Relaxed structures: Ga2TeSe

Biaxial strain was applied to Ga2TeSe in the (001) plane. Positive strain is tensile. Indices refer to the conventional cell of the ordered crystal (Ima2). On the tetragonal axes of the simpler crystal in which Se and Te aren't told apart, (001) is of the type {100}. The atoms and the rest of the lattice relaxed, so that the only stress is the imposed one.

Ga2TeSe (Ima2), unstable to distortion according to a learned potential, relaxed in HSE06 (VASP):
{"group": "Ima2", "cell": {"a": 6.465, "b": 7.996, "c": 8.055}, "sites": [["Ga", "4a", 0, 0, 0.2611], ["Ga", "4a", 0, 0, 0.7553], ["Se", "4b", 0.25, 0.1622, 0.9131], ["Te", "4b", 0.25, 0.6832, 0.0705]]}

Ga2TeSe (Ima2), unstable to distortion according to a learned potential, relaxed in PBEsol (GPAW):
{"group": "Ima2", "cell": {"a": 6.372, "b": 7.783, "c": 7.793}, "sites": [["Ga", "4a", 0, 0, 0.2532], ["Ga", "4a", 0, 0, 0.7582], ["Se", "4b", 0.25, 0.172, 0.9249], ["Te", "4b", 0.25, 0.6887, 0.0638]]}

Ga2TeSe (Ima2), unstable to distortion according to a learned potential, relaxed in r2SCAN (VASP):
{"group": "Ima2", "cell": {"a": 6.459, "b": 7.965, "c": 8.263}, "sites": [["Ga", "4a", 0, 0, 0.2828], ["Ga", "4a", 0, 0, 0.7474], ["Se", "4b", 0.25, 0.1617, 0.902], ["Te", "4b", 0.25, 0.6868, 0.0679]]}

Ga2TeSe (Ima2), unstable to distortion according to a learned potential, relaxed in LDA (VASP):
{"group": "Ima2", "cell": {"a": 6.309, "b": 7.725, "c": 7.739}, "sites": [["Ga", "4a", 0, 0, 0.2586], ["Ga", "4a", 0, 0, 0.7537], ["Se", "4b", 0.25, 0.6714, 0.924], ["Te", "4b", 0.25, 0.1887, 0.0637]]}

Ga2TeSe (Ima2), -1.5% biaxial strain in the (001) plane, relaxed in HSE06 (VASP):
{"group": "Ima2", "cell": {"a": 6.369, "b": 7.875, "c": 8.248}, "sites": [["Ga", "4a", 0, 0, 0.2509], ["Ga", "4a", 0, 0, 0.772], ["Se", "4b", 0.25, 0.664, 0.9075], ["Te", "4b", 0.25, 0.1878, 0.0696]]}

Ga2TeSe (Ima2), -1.5% biaxial strain in the (001) plane, relaxed in PBEsol (GPAW):
{"group": "Ima2", "cell": {"a": 6.277, "b": 7.666, "c": 7.908}, "sites": [["Ga", "4a", 0, 0, 0.2589], ["Ga", "4a", 0, 0, 0.7558], ["Se", "4b", 0.25, 0.1743, 0.9224], ["Te", "4b", 0.25, 0.6924, 0.063]]}

Ga2TeSe (Ima2), -1.5% biaxial strain in the (001) plane, relaxed in r2SCAN (VASP):
{"group": "Ima2", "cell": {"a": 6.362, "b": 7.846, "c": 8.415}, "sites": [["Ga", "4a", 0, 0, 0.2867], ["Ga", "4a", 0, 0, 0.7452], ["Se", "4b", 0.25, 0.1632, 0.9], ["Te", "4b", 0.25, 0.6908, 0.0682]]}

Ga2TeSe (Ima2), -1.5% biaxial strain in the (001) plane, relaxed in rMS-RPBEl (VASP):
{"group": "Ima2", "cell": {"a": 6.389, "b": 7.769, "c": 8.451}, "sites": [["Ga", "4a", 0, 0, 0.2856], ["Ga", "4a", 0, 0, 0.7441], ["Se", "4b", 0.25, 0.1652, 0.9013], ["Te", "4b", 0.25, 0.6955, 0.069]]}

Ga2TeSe (Ima2), +1.5% biaxial strain in the (001) plane, relaxed in HSE06 (VASP):
{"group": "Ima2", "cell": {"a": 6.563, "b": 8.115, "c": 7.942}, "sites": [["Ga", "4a", 0, 0, 0.2587], ["Ga", "4a", 0, 0, 0.7509], ["Se", "4b", 0.25, 0.6592, 0.9177], ["Te", "4b", 0.25, 0.1792, 0.0727]]}

Ga2TeSe (Ima2), +1.5% biaxial strain in the (001) plane, relaxed in PBEsol (GPAW):
{"group": "Ima2", "cell": {"a": 6.468, "b": 7.899, "c": 7.7}, "sites": [["Ga", "4a", 0, 0, 0.2485], ["Ga", "4a", 0, 0, 0.7597], ["Se", "4b", 0.25, 0.1691, 0.9269], ["Te", "4b", 0.25, 0.6855, 0.0648]]}

Ga2TeSe (Ima2), +1.5% biaxial strain in the (001) plane, relaxed in r2SCAN (VASP):
{"group": "Ima2", "cell": {"a": 6.556, "b": 8.085, "c": 8.074}, "sites": [["Ga", "4a", 0, 0, 0.2524], ["Ga", "4a", 0, 0, 0.7717], ["Se", "4b", 0.25, 0.6603, 0.9074], ["Te", "4b", 0.25, 0.1817, 0.0685]]}

Ga2TeSe (Ima2), +1.5% biaxial strain in the (001) plane, relaxed in rMS-RPBEl (VASP):
{"group": "Ima2", "cell": {"a": 6.584, "b": 8.005, "c": 8.317}, "sites": [["Ga", "4a", 0, 0, 0.2923], ["Ga", "4a", 0, 0, 0.743], ["Se", "4b", 0.25, 0.1608, 0.8971], ["Te", "4b", 0.25, 0.6894, 0.0675]]}

Ga2TeSe (Ima2), +3% biaxial strain in the (001) plane, relaxed in HSE06 (VASP):
{"group": "Ima2", "cell": {"a": 6.66, "b": 8.235, "c": 7.857}, "sites": [["Ga", "4a", 0, 0, 0.2612], ["Ga", "4a", 0, 0, 0.7414], ["Se", "4b", 0.25, 0.6557, 0.9221], ["Te", "4b", 0.25, 0.1758, 0.0753]]}

Ga2TeSe (Ima2), +3% biaxial strain in the (001) plane, relaxed in PBEsol (GPAW):
{"group": "Ima2", "cell": {"a": 6.563, "b": 8.016, "c": 7.621}, "sites": [["Ga", "4a", 0, 0, 0.2608], ["Ga", "4a", 0, 0, 0.7443], ["Se", "4b", 0.25, 0.6656, 0.9289], ["Te", "4b", 0.25, 0.1824, 0.066]]}

Ga2TeSe (Ima2), +3% biaxial strain in the (001) plane, relaxed in r2SCAN (VASP):
{"group": "Ima2", "cell": {"a": 6.653, "b": 8.204, "c": 7.927}, "sites": [["Ga", "4a", 0, 0, 0.2644], ["Ga", "4a", 0, 0, 0.729], ["Se", "4b", 0.25, 0.6555, 0.927], ["Te", "4b", 0.25, 0.1751, 0.0796]]}

Ga2TeSe (Ima2), +3% biaxial strain in the (001) plane, relaxed in LDA (VASP):
{"group": "Ima2", "cell": {"a": 6.498, "b": 7.955, "c": 7.56}, "sites": [["Ga", "4a", 0, 0, 0.2453], ["Ga", "4a", 0, 0, 0.7612], ["Se", "4b", 0.25, 0.1655, 0.928], ["Te", "4b", 0.25, 0.6828, 0.0656]]}

Ga2TeSe (Ima2), +3% biaxial strain in the (001) plane, relaxed in rMS-RPBEl (VASP):
{"group": "Ima2", "cell": {"a": 6.681, "b": 8.123, "c": 7.948}, "sites": [["Ga", "4a", 0, 0, 0.2569], ["Ga", "4a", 0, 0, 0.7572], ["Se", "4b", 0.25, 0.16, 0.9158], ["Te", "4b", 0.25, 0.68, 0.0701]]}

Ga2TeSe (Ima2), +3% biaxial strain in the (001) plane, other dimensions held, relaxed in HSE06 (VASP):
{"group": "Ima2", "cell": {"a": 6.66, "b": 8.235, "c": 8.057}, "sites": [["Ga", "4a", 0, 0, 0.2416], ["Ga", "4a", 0, 0, 0.7611], ["Se", "4b", 0.25, 0.1547, 0.9191], ["Te", "4b", 0.25, 0.6754, 0.0782]]}

Ga2TeSe (Ima2), +3% biaxial strain in the (001) plane, other dimensions held, relaxed in PBEsol (GPAW):
{"group": "Ima2", "cell": {"a": 6.563, "b": 8.016, "c": 7.794}, "sites": [["Ga", "4a", 0, 0, 0.2461], ["Ga", "4a", 0, 0, 0.76], ["Se", "4b", 0.25, 0.1645, 0.9254], ["Te", "4b", 0.25, 0.6822, 0.0684]]}

Ga2TeSe (Ima2), +3% biaxial strain in the (001) plane, other dimensions held, relaxed in r2SCAN (VASP):
{"group": "Ima2", "cell": {"a": 6.653, "b": 8.204, "c": 8.264}, "sites": [["Ga", "4a", 0, 0, 0.245], ["Ga", "4a", 0, 0, 0.7599], ["Se", "4b", 0.25, 0.1553, 0.9145], ["Te", "4b", 0.25, 0.6768, 0.0806]]}

Ga2TeSe (Ima2), +3% biaxial strain in the (001) plane, other dimensions held, relaxed in rMS-RPBEl (VASP):
{"group": "Ima2", "cell": {"a": 6.681, "b": 8.123, "c": 8.387}, "sites": [["Ga", "4a", 0, 0, 0.2974], ["Ga", "4a", 0, 0, 0.743], ["Se", "4b", 0.25, 0.1588, 0.8922], ["Te", "4b", 0.25, 0.6848, 0.0674]]}
